Relaxed structures: MgV2Ir3

Films of MgV2Ir3 were cut with (110) or (101) faces. Each has the bulk's composition, and bare surfaces. Indices refer to the conventional cell of the ordered crystal (P4/mmm). On the tetragonal axes of the simpler crystal in which Mg and V aren't told apart, (110) is of the type {110} and (101) is of the type {301}. The in-plane lattice was held at the bulk's, and all atoms relaxed.

MgV2Ir3 (P4/mmm), relaxed in PBEsol:
{"group": "P4/mmm", "cell": {"a": 2.811, "c": 10.617}, "sites": [["Ir", "1d", 0.5, 0.5, 0.5], ["Ir", "2h", 0.5, 0.5, 0.1827], ["Mg", "1a", 0, 0, 0], ["V", "2g", 0, 0, 0.3325]]}

The (110) surface of MgV2Ir3 (P4/mmm), 9.9 Å film, relaxed in r2SCAN:
30
Lattice="10.5692 0 0 0 4.0088 0 0 0 20.9519" pbc="T T F"
Mg 0 2.004 6.076
Ir 2.279 0 6.446
Ir 8.29 0 6.446
Ir 5.285 0 6.715
V 3.629 2.004 6.666
V 6.94 2.004 6.666
Mg 0 0 8.21
Ir 1.827 2.004 8.409
Ir 8.742 2.004 8.409
Ir 5.285 2.004 8.614
V 3.42 0 8.658
V 7.149 0 8.658
Ir 1.72 0 10.476
Ir 5.285 0 10.476
Ir 8.85 0 10.476
Mg 0 2.004 10.476
V 3.408 2.004 10.476
V 7.161 2.004 10.476
V 3.42 0 12.294
V 7.149 0 12.294
Ir 5.285 2.004 12.338
Ir 1.827 2.004 12.543
Ir 8.742 2.004 12.543
Mg 0 0 12.741
Ir 5.285 0 14.237
V 3.629 2.004 14.286
V 6.94 2.004 14.286
Ir 2.279 0 14.506
Ir 8.29 0 14.506
Mg 0 2.004 14.876

The (110) surface of MgV2Ir3 (P4/mmm), 9.9 Å film, relaxed in PBEsol:
30
Lattice="10.6179 0 0 0 3.9758 0 0 0 20.9519" pbc="T T F"
Mg 0 1.988 6.088
Ir 2.27 0 6.475
Ir 8.348 0 6.475
Ir 5.309 0 6.738
V 3.637 1.988 6.716
V 6.981 1.988 6.716
Mg 0 0 8.228
Ir 1.842 1.988 8.432
Ir 8.776 1.988 8.432
Ir 5.309 1.988 8.625
V 3.452 0 8.666
V 7.166 0 8.666
Ir 1.746 0 10.476
Ir 5.309 0 10.476
Ir 8.872 0 10.476
Mg 0 1.988 10.476
V 3.436 1.988 10.476
V 7.182 1.988 10.476
V 3.452 0 12.286
V 7.166 0 12.286
Ir 5.309 1.988 12.327
Ir 1.842 1.988 12.52
Ir 8.776 1.988 12.52
Mg 0 0 12.724
Ir 5.309 0 14.214
V 3.637 1.988 14.236
V 6.981 1.988 14.236
Ir 2.27 0 14.477
Ir 8.348 0 14.477
Mg 0 1.988 14.864

The (101) surface of MgV2Ir3 (P4/mmm), 8.2 Å film, relaxed in r2SCAN:
18
Lattice="10.9427 0 0 0 2.8346 0 0 0 20.2432" pbc="T T F"
Ir 1.995 1.417 6.7
V 6.689 0 6.851
Mg 10.441 0 7.16
Ir 4.722 1.417 7.428
Ir 8.227 1.417 8.176
V 2.583 0 8.525
V 6.176 0 9.077
Ir 0.674 1.417 9.271
Mg 9.509 0 10.122
Ir 4.037 1.417 10.122
Ir 7.4 1.417 10.972
V 1.899 0 11.166
V 5.492 0 11.718
Ir 10.79 1.417 12.067
Ir 3.353 1.417 12.816
Mg 8.576 0 13.083
V 1.386 0 13.392
Ir 6.08 1.417 13.543

The (101) surface of MgV2Ir3 (P4/mmm), 8.2 Å film, relaxed in PBEsol:
18
Lattice="10.9838 0 0 0 2.8113 0 0 0 20.2432" pbc="T T F"
Ir 2.006 1.406 6.724
V 6.671 0 6.857
Mg 10.461 0 7.182
Ir 4.699 1.406 7.436
Ir 8.205 1.406 8.188
V 2.581 0 8.566
V 6.162 0 9.096
Ir 0.672 1.406 9.283
Mg 9.544 0 10.122
Ir 4.052 1.406 10.122
Ir 7.433 1.406 10.96
V 1.943 0 11.147
V 5.524 0 11.677
Ir 10.884 1.406 12.056
Ir 3.406 1.406 12.807
Mg 8.628 0 13.061
V 1.434 0 13.386
Ir 6.099 1.406 13.519
